Relaxed structures: PbSi3CGe3

Films of PbSi3CGe3 with (010) faces were cut to different thicknesses. Each has the bulk's composition, and bare surfaces. Indices refer to the conventional cell of the ordered crystal (Cm). The in-plane lattice was held at the bulk's, and all atoms relaxed.

The (010) surface of PbSi3CGe3 (Cm), 3.8 Å film, relaxed in PBEsol (GPAW):
8
Lattice="6.6774 0 0 -2.0257 6.2106 0 0 0 16.398" pbc="T T F"
Ge 2.94 2.257 6.777
Si 3.66 4.647 6.823
Si 4.655 1.233 8.199
Ge 0.843 1.991 8.199
Pb -0.711 5.275 8.199
C 2.944 5.641 8.199
Ge 2.94 2.257 9.621
Si 3.66 4.647 9.575

The (010) surface of PbSi3CGe3 (Cm), 7.7 Å film, relaxed in PBEsol (GPAW):
16
Lattice="6.6774 0 0 -2.0257 6.2106 0 0 0 20.2269" pbc="T T F"
Ge 2.718 2.129 7.122
Si 3.771 4.259 7.732
Ge 0.161 2.301 7.928
Pb 0.178 5.12 7.867
Si 4.716 1.105 8.153
C 2.609 5.531 8.502
Ge 3.414 2.516 9.754
Si 1.04 1.88 10.107
Si 3.366 4.985 10.12
Ge -0.937 5.622 10.473
C 0.283 2.426 11.725
Si 0.364 4.21 12.074
Ge 2.487 5.406 12.299
Pb 4.53 2.015 12.36
Si 1.446 1.154 12.495
Ge -1.634 5.234 13.105

The (010) surface of PbSi3CGe3 (Cm), 11.5 Å film, relaxed in PBEsol (GPAW):
24
Lattice="6.6774 0 0 -2.0257 6.2106 0 0 0 24.0557" pbc="T T F"
Ge 2.574 2.028 7.071
Si 3.61 4.199 7.571
Pb 0.122 5.039 7.572
Si 4.69 1.116 8.118
Ge 0.18 2.309 8.297
C 2.616 5.524 8.422
Ge 3.324 2.494 9.64
Si 3.467 4.947 10.011
Ge -0.855 5.464 10.155
Si 1.124 1.67 10.444
Pb 4.765 1.976 12.028
C 0.492 2.472 12.028
Si 0.185 4.358 12.028
Ge 2.297 5.457 12.028
Si 1.124 1.67 13.612
Ge -0.855 5.464 13.901
Si 3.467 4.947 14.045
Ge 3.324 2.494 14.416
C 2.616 5.524 15.634
Ge 0.18 2.309 15.758
Si 4.69 1.116 15.938
Si 3.61 4.199 16.485
Pb 0.122 5.039 16.484
Ge 2.574 2.028 16.984
